Relaxed structures: In3AlP3Sb

In In3AlP3Sb, a fraction x of the In atoms was replaced by Ga. Every composition used one cell of 8 atoms with 3 of these sites, and the atoms and the lattice relaxed.

In3AlP3Sb (R3m), relaxed in HSE06 (our DFT code):
{"group": "R3m", "cell": {"a": 8.395, "c": 10.368}, "sites": [["Al", "3a", 0, 0, 0.485], ["In", "9b", 0.1734, 0.3469, 0.839], ["P", "9b", 0.1735, 0.3471, 0.0868], ["Sb", "3a", 0, 0, 0.7374]]}

In3AlP3Sb (R3m), relaxed in SG4 (VASP):
{"group": "R3m", "cell": {"a": 8.348, "c": 10.322}, "sites": [["Al", "3a", 0, 0, 0.4832], ["In", "9b", 0.1734, 0.3469, 0.8397], ["P", "9b", 0.1734, 0.3467, 0.0872], ["Sb", "3a", 0, 0, 0.7361]]}

In3AlP3Sb (R3m), relaxed in HISS (our DFT code):
{"group": "R3m", "cell": {"a": 8.349, "c": 10.306}, "sites": [["Al", "3a", 0, 0, 0.4854], ["In", "9b", 0.1735, 0.3471, 0.8389], ["P", "9b", 0.1732, 0.3464, 0.0866], ["Sb", "3a", 0, 0, 0.7381]]}

In2GaAlP3Sb (Cm), relaxed in PBEsol (our DFT code):
{"group": "Cm", "cell": {"a": 8.264, "b": 8.19, "c": 5.846, "beta": 90.03}, "sites": [["Al", "2a", 0.4842, 0, 0.514], ["Ga", "2a", 0.013, 0, 0.5089], ["In", "4b", 0.2511, 0.2395, 0.9865], ["P", "2a", 0.2499, 0, 0.2709], ["P", "4b", 0.0011, 0.2494, 0.7302], ["Sb", "2a", 0.2486, 0.5, 0.2728]]}

In2GaAlP3Sb (Cm), relaxed in SG4 (VASP):
{"group": "Cm", "cell": {"a": 8.252, "b": 8.169, "c": 5.834, "beta": 90.04}, "sites": [["Al", "2a", 0.4834, 0, 0.5146], ["Ga", "2a", 0.0133, 0, 0.509], ["In", "4b", 0.2514, 0.2393, 0.986], ["P", "2a", 0.2498, 0, 0.2714], ["P", "4b", 0.0012, 0.2494, 0.7297], ["Sb", "2a", 0.2483, 0.5, 0.2735]]}

In2GaAlP3Sb (Cm), relaxed in HISS (our DFT code):
{"group": "Cm", "cell": {"a": 8.242, "b": 8.173, "c": 5.836, "beta": 90.02}, "sites": [["Al", "2a", 0.4853, 0, 0.513], ["Ga", "2a", 0.0127, 0, 0.5092], ["In", "4b", 0.2507, 0.2395, 0.9869], ["P", "2a", 0.25, 0, 0.2704], ["P", "4b", 0.0007, 0.2495, 0.7311], ["Sb", "2a", 0.2492, 0.5, 0.2713]]}

InGa2AlP3Sb (Cm), relaxed in PBEsol (our DFT code):
{"group": "Cm", "cell": {"a": 8.068, "b": 8.094, "c": 5.737, "beta": 90.3}, "sites": [["Al", "2a", 0.015, 0.5, 0.4848], ["Ga", "4b", 0.2486, 0.2612, 0.0118], ["In", "2a", 0.4863, 0.5, 0.4888], ["P", "2a", 0.2401, 0.5, 0.7636], ["P", "4b", 0.0003, 0.2596, 0.2408], ["Sb", "2a", 0.2608, 0, 0.7577]]}

InGa2AlP3Sb (Cm), relaxed in r2SCAN (our DFT code):
{"group": "Cm", "cell": {"a": 8.099, "b": 8.122, "c": 5.753, "beta": 90.31}, "sites": [["Al", "2a", 0.4857, 0, 0.5146], ["Ga", "4b", 0.2513, 0.2388, 0.9885], ["In", "2a", 0.0134, 0, 0.5115], ["P", "2a", 0.26, 0, 0.237], ["P", "4b", 0.4994, 0.2399, 0.7589], ["Sb", "2a", 0.2395, 0.5, 0.242]]}

InGa2AlP3Sb (Cm), relaxed in SG4 (VASP):
{"group": "Cm", "cell": {"a": 8.047, "b": 8.076, "c": 5.725, "beta": 90.35}, "sites": [["Al", "2a", 0.0158, 0.5, 0.4843], ["Ga", "4b", 0.2487, 0.2612, 0.0121], ["In", "2a", 0.4852, 0.5, 0.4883], ["P", "2a", 0.2398, 0.5, 0.7646], ["P", "4b", 0.0005, 0.2599, 0.2407], ["Sb", "2a", 0.2608, 0, 0.7571]]}

InGa2AlP3Sb (Cm), relaxed in HISS (our DFT code):
{"group": "Cm", "cell": {"a": 8.055, "b": 8.079, "c": 5.722, "beta": 90.28}, "sites": [["Al", "2a", 0.0139, 0.5, 0.4855], ["Ga", "4b", 0.2487, 0.2613, 0.0114], ["In", "2a", 0.4873, 0.5, 0.4888], ["P", "2a", 0.2408, 0.5, 0.7623], ["P", "4b", 0.0003, 0.2593, 0.2412], ["Sb", "2a", 0.2602, 0, 0.7584]]}

Ga3AlP3Sb (R3m), relaxed in HSE06 (our DFT code):
{"group": "R3m", "cell": {"a": 7.972, "c": 9.767}, "sites": [["Al", "3a", 0, 0, 0.4854], ["Ga", "9b", 0.1743, 0.3486, 0.8379], ["P", "9b", 0.0003, 0.5002, 0.7507], ["Sb", "3a", 0, 0, 0.7486]]}

Ga3AlP3Sb (R3m), relaxed in r2SCAN (our DFT code):
{"group": "R3m", "cell": {"a": 7.963, "c": 9.754}, "sites": [["Al", "3a", 0, 0, 0.4851], ["Ga", "9b", 0.1743, 0.3486, 0.838], ["P", "9b", 0.0007, 0.5004, 0.7507], ["Sb", "3a", 0, 0, 0.7487]]}

Ga3AlP3Sb (R3m), relaxed in SG4 (VASP):
{"group": "R3m", "cell": {"a": 7.923, "c": 9.701}, "sites": [["Al", "3a", 0, 0, 0.4837], ["Ga", "9b", 0.1745, 0.3491, 0.8384], ["P", "9b", 0.0013, 0.5007, 0.7509], ["Sb", "3a", 0, 0, 0.7483]]}

Ga3AlP3Sb (R3m), relaxed in HISS (our DFT code):
{"group": "R3m", "cell": {"a": 7.926, "c": 9.707}, "sites": [["Al", "3a", 0, 0, 0.4855], ["Ga", "9b", 0.1743, 0.3486, 0.8378], ["P", "9b", 0.001, 0.5005, 0.7506], ["Sb", "3a", 0, 0, 0.7491]]}
